Relaxed structures: CoPd2Ni5Si8

In CoPd2Ni5Si8, a fraction x of the Pd atoms was replaced by Ir. Every composition used one cell of 16 atoms with 2 of these sites, and the atoms and the lattice relaxed.

CoPd2Ni5Si8 (Pm), relaxed in PBEsol (VASP):
{"group": "Pm", "cell": {"a": 7.728, "b": 3.341, "c": 7.75, "beta": 95.01}, "sites": [["Co", "1b", 0.093, 0.5, 0.9055], ["Ni", "1a", 0.1062, 0, 0.4067], ["Ni", "1a", 0.4059, 0, 0.601], ["Ni", "1a", 0.5929, 0, 0.9092], ["Ni", "1a", 0.9119, 0, 0.1], ["Ni", "1b", 0.4015, 0.5, 0.0858], ["Pd", "1b", 0.5864, 0.5, 0.4013], ["Pd", "1b", 0.9059, 0.5, 0.5919], ["Si", "1a", 0.2922, 0, 0.8835], ["Si", "1a", 0.3698, 0, 0.2936], ["Si", "1a", 0.8102, 0, 0.3651], ["Si", "1a", 0.8845, 0, 0.8144], ["Si", "1b", 0.1193, 0.5, 0.1965], ["Si", "1b", 0.2103, 0.5, 0.6289], ["Si", "1b", 0.6078, 0.5, 0.7116], ["Si", "1b", 0.7022, 0.5, 0.1051]]}

CoIrPdNi5Si8 (Pm), relaxed in PBEsol (VASP):
{"group": "Pm", "cell": {"a": 7.796, "b": 3.277, "c": 7.824, "beta": 95.19}, "sites": [["Co", "1b", 0.0943, 0.5, 0.9058], ["Ir", "1b", 0.5876, 0.5, 0.4003], ["Ni", "1a", 0.1037, 0, 0.4024], ["Ni", "1a", 0.4039, 0, 0.6024], ["Ni", "1a", 0.5966, 0, 0.9086], ["Ni", "1a", 0.9098, 0, 0.0996], ["Ni", "1b", 0.4001, 0.5, 0.0865], ["Pd", "1b", 0.9073, 0.5, 0.593], ["Si", "1a", 0.2965, 0, 0.8813], ["Si", "1a", 0.3719, 0, 0.2995], ["Si", "1a", 0.807, 0, 0.3632], ["Si", "1a", 0.8852, 0, 0.8166], ["Si", "1b", 0.1188, 0.5, 0.1933], ["Si", "1b", 0.2075, 0.5, 0.6291], ["Si", "1b", 0.6113, 0.5, 0.7062], ["Si", "1b", 0.6985, 0.5, 0.1123]]}

CoIr2Ni5Si8 (Pm), relaxed in r2SCAN (VASP):
{"group": "Pm", "cell": {"a": 7.83, "b": 3.282, "c": 7.834, "beta": 95.7}, "sites": [["Co", "1b", 0.0983, 0.5, 0.9052], ["Ir", "1b", 0.5867, 0.5, 0.3982], ["Ir", "1b", 0.9069, 0.5, 0.5955], ["Ni", "1a", 0.1038, 0, 0.3989], ["Ni", "1a", 0.4049, 0, 0.6059], ["Ni", "1a", 0.5964, 0, 0.9079], ["Ni", "1a", 0.9038, 0, 0.0958], ["Ni", "1b", 0.3979, 0.5, 0.0888], ["Si", "1a", 0.2984, 0, 0.8821], ["Si", "1a", 0.3699, 0, 0.3017], ["Si", "1a", 0.8092, 0, 0.3664], ["Si", "1a", 0.8838, 0, 0.8112], ["Si", "1b", 0.1174, 0.5, 0.1918], ["Si", "1b", 0.2068, 0.5, 0.6323], ["Si", "1b", 0.6205, 0.5, 0.7055], ["Si", "1b", 0.6954, 0.5, 0.1127]]}

CoIr2Ni5Si8 (Pm), relaxed in PBEsol (VASP):
{"group": "Pm", "cell": {"a": 7.809, "b": 3.271, "c": 7.812, "beta": 95.39}, "sites": [["Co", "1b", 0.0963, 0.5, 0.9049], ["Ir", "1b", 0.5861, 0.5, 0.3985], ["Ir", "1b", 0.9065, 0.5, 0.594], ["Ni", "1a", 0.1043, 0, 0.4013], ["Ni", "1a", 0.4066, 0, 0.6058], ["Ni", "1a", 0.5957, 0, 0.9095], ["Ni", "1a", 0.9053, 0, 0.0959], ["Ni", "1b", 0.3985, 0.5, 0.0876], ["Si", "1a", 0.2976, 0, 0.8831], ["Si", "1a", 0.3703, 0, 0.3008], ["Si", "1a", 0.8095, 0, 0.3666], ["Si", "1a", 0.8844, 0, 0.8113], ["Si", "1b", 0.1164, 0.5, 0.1924], ["Si", "1b", 0.2071, 0.5, 0.6299], ["Si", "1b", 0.6193, 0.5, 0.7063], ["Si", "1b", 0.696, 0.5, 0.112]]}
